Crystal record: CuFe2IO6 (R3)

CuFe2IO6 was derived from AgNi2IO6 (R3) by replacing Ag by Cu, then replacing Ni by Fe.

We optimised the atoms and lattice with plane-wave r2SCAN in our DFT code, keeping the symmetry. We then ran the hybrid HSE06 (our DFT code) on the result.

Computing times, on virtual CPUs of a shared Intel Xeon server
Method | k-points | One run
r2SCAN (our DFT code) | 7×7×7 | 3.2 min on 4 CPUs
r2SCAN (VASP) | 7×7×7 | not given
HISS (our DFT code) | 4×4×4 | 2.6 min on 2 CPUs
HSE06 (our DFT code) | 7×7×7 | 3.3 min on 12 CPUs
HSE06 (VASP) | 4×4×4 | not given
One run is the wall time to compute the 10-atom cell from scratch, at fixed geometry with those k-points, plus any analysis of its bands, orbitals and charges, which differs between methods.

A machine-learned potential finds that this structure, once disturbed, distorts and gains at least 29 meV per atom. Spin-orbit coupling is left out of the properties listed below, though the crystal holds I. The formation energy's elemental references include the I2 molecule. Bulk CuFe2IO6 was computed with parallel spins. At its relaxed geometry under PBEsol, one antiparallel start ends about 215 meV per magnetic atom lower, so the moment, gap and stability given are not the ground state's.

The crystal is trigonal (R3). Its primitive cell in POSCAR format:
CuFe2IO6
1.0
0 3.097 -4.6198
2.6821 -1.5485 -4.6198
-2.6821 -1.5485 -4.6198
O Fe Cu I
6 2 1 1
Direct
0.1577 0.5657 0.9198
0.5657 0.9198 0.1577
0.9198 0.1577 0.5657
0.4177 0.0955 0.6597
0.0955 0.6597 0.4177
0.6597 0.4177 0.0955
0.7888 0.7888 0.7888
0.2679 0.2679 0.2679
0.9926 0.9926 0.9926
0.4822 0.4822 0.4822

Property | r2SCAN | HSE06
Band gap (eV) | 0.30 | 1.30
Formation energy (eV/atom) | −0.850 | n/a
Spin moment per atom (μB) | 1.00 | 1.00
Volume per atom (Å³) | 11.51 | n/a

In r2SCAN the valence edge is mainly Cu d and Fe d; the conduction edge is mainly Fe d. The hybrid HISS in our DFT code disagrees on the band gap, giving 1.91 eV. PBEsol+DMFT in the program w2dynamics has no result, as it moved more charge than its fixed density allows.

At 0 K, the machine-learned potential CHGNet 0.3.0 finds it unstable, with imaginary vibration at the zone centre (down to 107i cm⁻¹).